Crystal record: InPb2BiO6 (Fm-3m)

This crystal was built from ScPb2SbO6 (Fm-3m; itself made from ScPb2TaO6 by substitution) by replacing Sb by Bi, then replacing Sc by In.

How was it computed?
Structure relaxed by PBE in the program VASP. Also run on that structure: mBJ (VASP). Relaxed separately: the machine-learned potential SevenNet-l3i5.

Computing times, on virtual CPUs of a shared server
Method | k-points | One run
PBE (VASP) | 7×7×7 | 2.8 min on 1 CPU
mBJ (VASP) | 7×7×7 | 2 min on 2 CPUs
SevenNet-l3i5 | n/a | under 1 s on 1 CPU
One run is the wall time to compute the 10-atom cell from scratch, at fixed geometry with those k-points, plus any analysis of its bands, orbitals and charges, which differs between methods.

A machine-learned potential finds that this structure, once disturbed, distorts and gains at least 93 meV per atom. Spin-orbit coupling is left out of the properties listed below, though the crystal holds Bi and Pb.

What does the calculation predict?
Property | PBE | mBJ | SevenNet-l3i5
Band gap (eV) | 0.00 | 0.87 | n/a
Formation energy (eV/atom) | −1.017 | n/a | −1.005
Volume per atom (Å³) | 15.14 | n/a | 15.26
Highest TO phonon at Γ (cm⁻¹) | 687 | n/a | 714

It has no band gap in PBE.

What is known of its stability?
At 0 K, PBE finds it unstable, with imaginary vibration at the zone centre (down to 217i cm⁻¹).

Where are the atoms?
The crystal is cubic (Fm-3m). Its primitive cell in JSON:
{"lattice_angstrom": [[-2.9915, 1.7271, 4.8851], [0.0, -3.4543, 4.8851], [2.9915, 1.7271, 4.8851]], "species": ["O", "O", "O", "O", "O", "O", "In", "Bi", "Pb", "Pb"], "fractional": [[0.2521, 0.2521, 0.7479], [0.7479, 0.7479, 0.2521], [0.7479, 0.2521, 0.7479], [0.2521, 0.7479, 0.2521], [0.2521, 0.7479, 0.7479], [0.7479, 0.2521, 0.2521], [0.0, 0.0, 0.0], [0.5, 0.5, 0.5], [0.25, 0.25, 0.25], [0.75, 0.75, 0.75]]}